Relaxed structures: YScTa2O8

One point defect at a time was put into YScTa2O8: O vacancy (next to 1 Sc, 1 Ta and 1 Y); O vacancy (next to 1 Ta); O interstitial. The perfect cell has 24 atoms. Its lattice was held, and the atoms relaxed.

A neutral O vacancy (next to 1 Sc, 1 Ta and 1 Y) in YScTa2O8 (P2), 24-atom cell, relaxed in PBE (VASP):
23
Lattice="-4.559 0 -5.3744 5.3977 0 -5.0615 -4.9783 -5.7772 -0.1564" pbc="T T T"
O -0.405 -0.664 -9.724
Ta -1.837 -3.945 -7.914
Y 0.662 -1.099 -7.805
O -5.589 -5.059 -7.186
O -0.652 -5.102 -7.032
O -0.99 -2.244 -6.886
O -3.115 -3.479 -6.384
O -3.309 -0.592 -6.025
O 1.696 -0.615 -5.887
Sc -4.521 -4.702 -5.379
Ta -2.071 -1.843 -5.293
Sc 0.461 -4.655 -5.193
Ta 2.909 -1.872 -5.129
O -0.811 -0.65 -4.522
O -6.049 -3.554 -4.399
O -1.038 -3.484 -4.239
O -3.222 -2.339 -3.756
O 1.727 -2.409 -3.636
O -3.505 -5.1 -3.547
Ta -2.274 -3.921 -2.694
Y 0.231 -1.141 -2.589
O -1.365 -2.32 -1.623
O -3.552 -3.458 -1.179

A neutral O vacancy (next to 1 Ta) in YScTa2O8 (P2), 24-atom cell, relaxed in PBE (VASP):
23
Lattice="-4.559 0 -5.3744 5.3977 0 -5.0615 -4.9783 -5.7772 -0.1564" pbc="T T T"
O -2.757 -2.287 -8.973
O -3.116 -5.058 -8.789
Ta -1.861 -3.922 -7.91
Y 0.594 -1.123 -7.874
O -5.592 -5.1 -7.192
O -0.66 -5.107 -7.021
O -0.917 -2.343 -6.83
O -3.114 -3.477 -6.378
O -3.329 -0.661 -6.032
O 1.726 -0.605 -5.915
Sc -4.569 -4.692 -5.383
Ta -2.066 -1.873 -5.288
Sc 0.417 -4.67 -5.241
Ta 2.923 -1.823 -5.128
O -0.835 -0.625 -4.537
O -5.983 -3.438 -4.365
O -1.022 -3.482 -4.229
O -3.185 -2.324 -3.719
O -3.535 -5.088 -3.571
Ta -2.291 -3.953 -2.688
Y 0.193 -1.133 -2.596
O -1.364 -2.333 -1.594
O -3.517 -3.578 -1.162

A neutral O interstitial in YScTa2O8 (P2), 24-atom cell, relaxed in PBE (VASP):
25
Lattice="-4.559 0 -5.3744 5.3977 0 -5.0615 -4.9783 -5.7772 -0.1564" pbc="T T T"
O 0.056 -0.793 -9.972
O -2.91 -2.524 -9.015
O -1.087 -0.603 -9.025
O -3.024 -5.165 -8.689
Ta -1.837 -3.952 -7.815
Y 0.719 -1.176 -7.716
O -0.57 -5.063 -6.951
O -5.521 -5.047 -7.03
O -0.895 -2.357 -6.773
O -3.095 -3.455 -6.312
O -3.156 -0.57 -6.037
O 1.767 -0.626 -5.809
Sc -4.498 -4.687 -5.26
Sc 0.598 -4.6 -5.165
Ta -2.015 -1.853 -5.236
Ta 2.922 -1.963 -5.101
O -0.754 -0.675 -4.45
O -5.983 -3.468 -4.307
O -0.992 -3.587 -4.225
O -3.123 -2.358 -3.708
O -3.579 -5.027 -3.418
Ta -2.15 -3.982 -2.685
Y 0.286 -1.144 -2.523
O -1.335 -2.353 -1.642
O -3.473 -3.419 -1.131
